Relaxed structures: CoPtF6

In CoPtF6, one Co atom in 4 was replaced by Cr, Ni or Ga. All runs used one cell of 32 atoms, in which the atoms and the lattice relaxed.

CoPtF6 (R-3), spin-polarized, relaxed in r2SCAN+rVV10:
{"group": "R-3", "cell": {"a": 4.903, "c": 13.653}, "sites": [["Co", "3a", 0, 0, 0], ["F", "18f", 0.0034, 0.6588, 0.2491], ["Pt", "3b", 0, 0, 0.5]]}

Cr substituting for Co in CoPtF6 (R-3), 1 in 4, spin-polarized, relaxed in r2SCAN:
{"group": "R-3", "cell": {"a": 9.956, "c": 13.69}, "sites": [["Co", "9e", 0, 0.5, 0], ["Cr", "3a", 0, 0, 0], ["F", "18f", 0.0001, 0.6761, 0.751], ["F", "18f", 0.0005, 0.1764, 0.7508], ["F", "18f", 0.0067, 0.8465, 0.9197], ["F", "18f", 0.0073, 0.1643, 0.4177], ["Pt", "3b", 0, 0, 0.5], ["Pt", "9d", 0, 0.5, 0.5]]}

Cr substituting for Co in CoPtF6 (R-3), 1 in 4, spin-polarized, relaxed in PBEsol:
{"group": "R-3", "cell": {"a": 10.011, "c": 13.616}, "sites": [["Co", "9e", 0, 0.5, 0], ["Cr", "3a", 0, 0, 0], ["F", "18f", 0.0021, 0.8214, 0.2497], ["F", "18f", 0.0024, 0.3218, 0.2495], ["F", "18f", 0.0082, 0.8494, 0.9203], ["F", "18f", 0.012, 0.1669, 0.417], ["Pt", "3b", 0, 0, 0.5], ["Pt", "9d", 0, 0.5, 0.5]]}

Cr substituting for Co in CoPtF6 (R-3), 1 in 4, spin-polarized, relaxed in r2SCAN+rVV10:
{"group": "R-3", "cell": {"a": 9.795, "c": 13.683}, "sites": [["Co", "9e", 0, 0.5, 0], ["Cr", "3a", 0, 0, 0], ["F", "18f", 0.0001, 0.3286, 0.2491], ["F", "18f", 0.0001, 0.1715, 0.7508], ["F", "18f", 0.0021, 0.8419, 0.9198], ["F", "18f", 0.0027, 0.1645, 0.4176], ["Pt", "3b", 0, 0, 0.5], ["Pt", "9d", 0, 0.5, 0.5]]}

Ni substituting for Co in CoPtF6 (R-3), 1 in 4, spin-polarized, relaxed in r2SCAN:
{"group": "R-3", "cell": {"a": 9.934, "c": 13.657}, "sites": [["Co", "9e", 0, 0.5, 0], ["F", "18f", 0.0008, 0.6759, 0.7518], ["F", "18f", 0.0019, 0.1761, 0.751], ["F", "18f", 0.0073, 0.1645, 0.4174], ["F", "18f", 0.0112, 0.8417, 0.9169], ["Ni", "3a", 0, 0, 0], ["Pt", "3b", 0, 0, 0.5], ["Pt", "9d", 0, 0.5, 0.5]]}

Ni substituting for Co in CoPtF6 (R-3), 1 in 4, spin-polarized, relaxed in PBEsol:
{"group": "R-3", "cell": {"a": 9.996, "c": 13.576}, "sites": [["Co", "9e", 0, 0.5, 0], ["F", "18f", 0.001, 0.8218, 0.2493], ["F", "18f", 0.0019, 0.3217, 0.2487], ["F", "18f", 0.0123, 0.1673, 0.417], ["F", "18f", 0.0131, 0.8447, 0.9176], ["Ni", "3a", 0, 0, 0], ["Pt", "3b", 0, 0, 0.5], ["Pt", "9d", 0, 0.5, 0.5]]}

Ni substituting for Co in CoPtF6 (R-3), 1 in 4, spin-polarized, relaxed in r2SCAN+rVV10:
{"group": "R-3", "cell": {"a": 9.776, "c": 13.646}, "sites": [["Co", "9e", 0, 0.5, 0], ["F", "18f", 0.0007, 0.6713, 0.7516], ["F", "18f", 0.0016, 0.1714, 0.751], ["F", "18f", 0.0028, 0.1646, 0.4173], ["F", "18f", 0.0066, 0.8373, 0.917], ["Ni", "3a", 0, 0, 0], ["Pt", "3b", 0, 0, 0.5], ["Pt", "9d", 0, 0.5, 0.5]]}

Ga substituting for Co in CoPtF6 (R-3), 1 in 4, spin-polarized, relaxed in r2SCAN:
{"group": "R-3", "cell": {"a": 9.974, "c": 13.69}, "sites": [["Co", "9e", 0, 0.5, 0], ["F", "18f", 0, 0.8231, 0.2491], ["F", "18f", 0.0005, 0.3233, 0.2486], ["F", "18f", 0.0074, 0.1638, 0.4175], ["F", "18f", 0.009, 0.8484, 0.9208], ["Ga", "3a", 0, 0, 0], ["Pt", "3b", 0, 0, 0.5], ["Pt", "9d", 0, 0.5, 0.5]]}

Ga substituting for Co in CoPtF6 (R-3), 1 in 4, spin-polarized, relaxed in PBEsol:
{"group": "R-3", "cell": {"a": 10.043, "c": 13.625}, "sites": [["Co", "9e", 0, 0.5, 0], ["F", "18f", 0.0019, 0.3205, 0.2496], ["F", "18f", 0.0026, 0.8206, 0.2494], ["F", "18f", 0.0109, 0.8492, 0.9203], ["F", "18f", 0.0131, 0.1668, 0.417], ["Ga", "3a", 0, 0, 0], ["Pt", "3b", 0, 0, 0.5], ["Pt", "9d", 0, 0.5, 0.5]]}

Ga substituting for Co in CoPtF6 (R-3), 1 in 4, spin-polarized, relaxed in r2SCAN+rVV10:
{"group": "R-3", "cell": {"a": 9.808, "c": 13.686}, "sites": [["Co", "9e", 0, 0.5, 0], ["F", "18f", 0.0004, 0.8282, 0.249], ["F", "18f", 0.0006, 0.3281, 0.2488], ["F", "18f", 0.0027, 0.164, 0.4174], ["F", "18f", 0.0037, 0.8432, 0.9209], ["Ga", "3a", 0, 0, 0], ["Pt", "3b", 0, 0, 0.5], ["Pt", "9d", 0, 0.5, 0.5]]}
